Relaxed structures: MgZn4O5

Biaxial strain was applied to MgZn4O5 in the (0001) plane. Positive strain is tensile. Indices refer to the conventional cell of the ordered crystal (R-3m). On the cubic axes of the simpler crystal in which Mg and Zn aren't told apart, (0001) is of the type {111}. The atoms and the rest of the lattice relaxed, so that the only stress is the imposed one.

MgZn4O5 (R-3m), -0.5% biaxial strain in the (0001) plane, relaxed in r2SCAN (VASP):
{"group": "R-3m", "cell": {"a": 2.999, "c": 37.01}, "sites": [["Mg", "3b", 0, 0, 0.5], ["O", "3a", 0, 0, 0], ["O", "6c", 0, 0, 0.1986], ["O", "6c", 0, 0, 0.4005], ["Zn", "6c", 0, 0, 0.1007], ["Zn", "6c", 0, 0, 0.2998]]}

MgZn4O5 (R-3m), -0.5% biaxial strain in the (0001) plane, relaxed in PBEsol (VASP):
{"group": "R-3m", "cell": {"a": 3.0, "c": 36.988}, "sites": [["Mg", "3b", 0, 0, 0.5], ["O", "3a", 0, 0, 0], ["O", "6c", 0, 0, 0.1987], ["O", "6c", 0, 0, 0.4005], ["Zn", "6c", 0, 0, 0.1007], ["Zn", "6c", 0, 0, 0.2998]]}

MgZn4O5 (R-3m), -1% biaxial strain in the (0001) plane, relaxed in r2SCAN (VASP):
{"group": "R-3m", "cell": {"a": 2.984, "c": 37.152}, "sites": [["Mg", "3b", 0, 0, 0.5], ["O", "3a", 0, 0, 0], ["O", "6c", 0, 0, 0.1985], ["O", "6c", 0, 0, 0.4005], ["Zn", "6c", 0, 0, 0.1008], ["Zn", "6c", 0, 0, 0.2998]]}

MgZn4O5 (R-3m), -1% biaxial strain in the (0001) plane, relaxed in PBEsol (VASP):
{"group": "R-3m", "cell": {"a": 2.985, "c": 37.133}, "sites": [["Mg", "3b", 0, 0, 0.5], ["O", "3a", 0, 0, 0], ["O", "6c", 0, 0, 0.1986], ["O", "6c", 0, 0, 0.4005], ["Zn", "6c", 0, 0, 0.1008], ["Zn", "6c", 0, 0, 0.2997]]}

MgZn4O5 (R-3m), -1.5% biaxial strain in the (0001) plane, relaxed in r2SCAN (VASP):
{"group": "R-3m", "cell": {"a": 2.969, "c": 37.287}, "sites": [["Mg", "3b", 0, 0, 0.5], ["O", "3a", 0, 0, 0], ["O", "6c", 0, 0, 0.1985], ["O", "6c", 0, 0, 0.4006], ["Zn", "6c", 0, 0, 0.1008], ["Zn", "6c", 0, 0, 0.2997]]}

MgZn4O5 (R-3m), -1.5% biaxial strain in the (0001) plane, relaxed in PBEsol (VASP):
{"group": "R-3m", "cell": {"a": 2.97, "c": 37.278}, "sites": [["Mg", "3b", 0, 0, 0.5], ["O", "3a", 0, 0, 0], ["O", "6c", 0, 0, 0.1986], ["O", "6c", 0, 0, 0.4006], ["Zn", "6c", 0, 0, 0.1008], ["Zn", "6c", 0, 0, 0.2997]]}

MgZn4O5 (R-3m), -1.5% biaxial strain in the (0001) plane, other dimensions held, relaxed in r2SCAN (VASP):
{"group": "R-3m", "cell": {"a": 2.969, "c": 36.885}, "sites": [["Mg", "3b", 0, 0, 0.5], ["O", "3a", 0, 0, 0], ["O", "6c", 0, 0, 0.1985], ["O", "6c", 0, 0, 0.4006], ["Zn", "6c", 0, 0, 0.1008], ["Zn", "6c", 0, 0, 0.2997]]}

MgZn4O5 (R-3m), -1.5% biaxial strain in the (0001) plane, other dimensions held, relaxed in PBEsol (VASP):
{"group": "R-3m", "cell": {"a": 2.97, "c": 36.848}, "sites": [["Mg", "3b", 0, 0, 0.5], ["O", "3a", 0, 0, 0], ["O", "6c", 0, 0, 0.1986], ["O", "6c", 0, 0, 0.4006], ["Zn", "6c", 0, 0, 0.1008], ["Zn", "6c", 0, 0, 0.2997]]}
